Crystal record: AcAg2BSeS3 (P1)

AcAg2BSeS3 was derived from AcAg2BS4 (I222) by replacing 25% of the S by Se in an ordered pattern.

Structure relaxed by r2SCAN in our DFT code. Also run on that structure: the hybrid DD-PBE0 (our DFT code). Relaxed separately: PBEsol (our DFT code).

Computing times, on virtual CPUs of a shared AMD EPYC server
Method | k-points | One run
r2SCAN (our DFT code) | 6×6×6 | 3.8 min on 2 CPUs
r2SCAN (VASP) | 6×6×6 | not given
PBEsol (our DFT code) | 6×6×6 | 3.1 min on 1 CPU
rSCAN (VASP) | 6×6×6 | not given
HSE06 (our DFT code) | 6×6×6 | 3.3 min on 8 CPUs
DD-PBE0 (our DFT code) | 3×3×3 | 1.9 min on 1 CPU
One run is the wall time to compute the 8-atom cell from scratch, at fixed geometry with those k-points, plus any analysis of its bands, orbitals and charges, which differs between methods. One run of DD-PBE0 (our DFT code) leaves out the run for its permittivity.

Spin-orbit coupling is left out of the properties listed below, though the crystal holds Ac. The formation energy's elemental references include the S8 molecule. DD-PBE0 is a dielectric-dependent global hybrid on PBE, whose share of exact exchange is 1/ε∞. By the cell's electronic permittivity in r2SCAN, 1/ε∞ is 13.8%.

Property | r2SCAN | DD-PBE0 | PBEsol
Band gap (eV) | 0.86 | 1.35 | 0.33
Formation energy (eV/atom) | −0.994 | n/a | −0.858
Volume per atom (Å³) | 20.88 | n/a | 20.01
Bulk modulus (GPa) | n/a | n/a | 75

In r2SCAN the gap is direct; the valence edge is mainly S p and Ag d. VdW-DF2 in the program VASP disagrees on the volume per atom, giving 23.04 Å³. The machine-learned potential SevenNet-0 disagrees on the bulk modulus, giving 55 GPa.

At 0 K, PBEsol finds no imaginary vibration at the zone centre. The hybrid HSE06 in our DFT code relaxes the crystal into a higher symmetry, or very nearly so. Its r2SCAN energy of mixing from AcAg2BS4 and AcAg2BSe4 in the I222 structure is +4 meV/atom.

{"space_group": "P1 (No. 1)", "abc_angstrom": [5.986, 6.003, 6.02], "angles": [112.71, 112.29, 102.54], "sites": [["B", "1a", 0.5147, 0.0155, 0.5151], ["Se", "1a", 0.1841, 0.6783, 0.1418], ["S", "1a", 0.5238, 0.0282, 0.8431], ["S", "1a", 0.8221, 0.9767, 0.5037], ["S", "1a", 0.4762, 0.3234, 0.507], ["Ag", "1a", 0.7645, 0.7768, 0.9983], ["Ag", "1a", 0.2213, 0.2071, 0.9995], ["Ac", "1a", 0.9934, 0.4941, 0.4916]]}